Relaxed structures: Li4NF

In Li4NF, one N atom in 8 was replaced by C or O. All runs used one cell of 48 atoms, in which the atoms and the lattice relaxed.

C substituting for N in Li4NF (I41/a), 1 in 8, spin-polarized, relaxed in PBEsol (VASP):
{"group": "I-4", "cell": {"a": 6.879, "c": 19.789}, "sites": [["C", "2b", 0, 0, 0.5], ["F", "4e", 0, 0, 0.2503], ["F", "4f", 0, 0.5, 0.5026], ["F", "8g", 0.2479, 0.2499, 0.8703], ["Li", "8g", 0.0064, 0.3036, 0.8294], ["Li", "8g", 0.0078, 0.3042, 0.3297], ["Li", "8g", 0.0116, 0.789, 0.5814], ["Li", "8g", 0.015, 0.8108, 0.0826], ["Li", "8g", 0.0515, 0.2423, 0.2058], ["Li", "8g", 0.053, 0.241, 0.7056], ["Li", "8g", 0.0612, 0.7297, 0.4546], ["Li", "8g", 0.0651, 0.7426, 0.9579], ["N", "2a", 0, 0, 0], ["N", "2c", 0, 0.5, 0.25], ["N", "2d", 0, 0.5, 0.75], ["N", "8g", 0.247, 0.2491, 0.1255]]}

O substituting for N in Li4NF (I41/a), 1 in 8, spin-polarized, relaxed in PBEsol (VASP):
{"group": "I-4", "cell": {"a": 6.865, "c": 19.691}, "sites": [["F", "4e", 0, 0, 0.2483], ["F", "4f", 0, 0.5, 0.5007], ["F", "8g", 0.2462, 0.2494, 0.3815], ["Li", "8g", 0.0048, 0.8027, 0.0789], ["Li", "8g", 0.0057, 0.7971, 0.5801], ["Li", "8g", 0.0097, 0.3044, 0.8306], ["Li", "8g", 0.0116, 0.3029, 0.3294], ["Li", "8g", 0.0456, 0.7374, 0.4523], ["Li", "8g", 0.0464, 0.7443, 0.954], ["Li", "8g", 0.0564, 0.2399, 0.7062], ["Li", "8g", 0.0574, 0.2417, 0.2047], ["N", "2a", 0, 0, 0], ["N", "2c", 0, 0.5, 0.25], ["N", "2d", 0, 0.5, 0.75], ["N", "8g", 0.2467, 0.7528, 0.3763], ["O", "2b", 0, 0, 0.5]]}
